Computed properties of MgHfNbC (P2/c)

MgHfNbC was derived from MgHf2C (R-3m) by making a 2 + 2 superlattice of Hf and Nb (11-20) planes (on the ordered crystal's own axes).

Structure relaxed by r2SCAN in our DFT code. Relaxed separately: the hybrid HSE06 (our DFT code), PBEsol (our DFT code) and the machine-learned potential PET-MAD-S 1.6.

Computing times, on virtual CPUs of a shared AMD EPYC server
Method | k-points | One run
r2SCAN (our DFT code) | 6×5×4 | 2.8 min on 1 CPU
r2SCAN (VASP) | 6×5×4 | not given
PBEsol (our DFT code) | 6×5×4 | 1.7 min on 1 CPU
OFR2 (VASP) | 6×5×4 | not given
r2SCAN+SOC (our DFT code) | 6×5×4 | 2.5 min on 6 CPUs
HSE06 (our DFT code) | 6×5×4 | 2 min on 8 CPUs
PET-MAD-S 1.6 | n/a | under 1 s on 1 CPU
One run is the wall time to compute the 16-atom cell from scratch, at fixed geometry with those k-points, plus any analysis of its bands, orbitals and charges, which differs between methods.

The formation energy's elemental references include diamond-cubic C. HSE06 tends to make a metal's bands too wide and its moments too large, so a GGA is often nearer to measurement. The density of states is a broadened average over interpolated bands, and can be 20% or more from the value at the Fermi level itself.

Formation energy (eV/atom): r2SCAN gives −0.458, HSE06 gives −0.460, PBEsol gives −0.411, PET-MAD-S 1.6 gives −0.486
Volume per atom (Å³): r2SCAN gives 16.95, HSE06 gives 16.97, PBEsol gives 16.60, PET-MAD-S 1.6 gives 16.75
Bulk modulus (GPa): PET-MAD-S 1.6 gives 96
Density of states within 0.4 eV of E_F (states/eV per atom): r2SCAN gives 0.54, HSE06 gives 0.42, PBEsol gives 0.59

It has no band gap in r2SCAN, and the states at the Fermi level are mainly Nb d and Hf d. It has none in HSE06 either.

At 0 K, PBEsol finds no imaginary vibration at the zone centre.

{"space_group": "P2/c (No. 13)", "abc_angstrom": [7.974, 6.465, 5.482], "angles": [90, 106.31, 90], "sites": [["C", "2f", 0.5, 0.6213, 0.25], ["C", "2f", 0.5, 0.1295, 0.25], ["Mg", "2e", 0, 0.3845, 0.25], ["Mg", "2e", 0, 0.1355, 0.75], ["Nb", "4g", 0.345, 0.3745, 0.0164], ["Hf", "4g", 0.3336, 0.1238, 0.5191]]}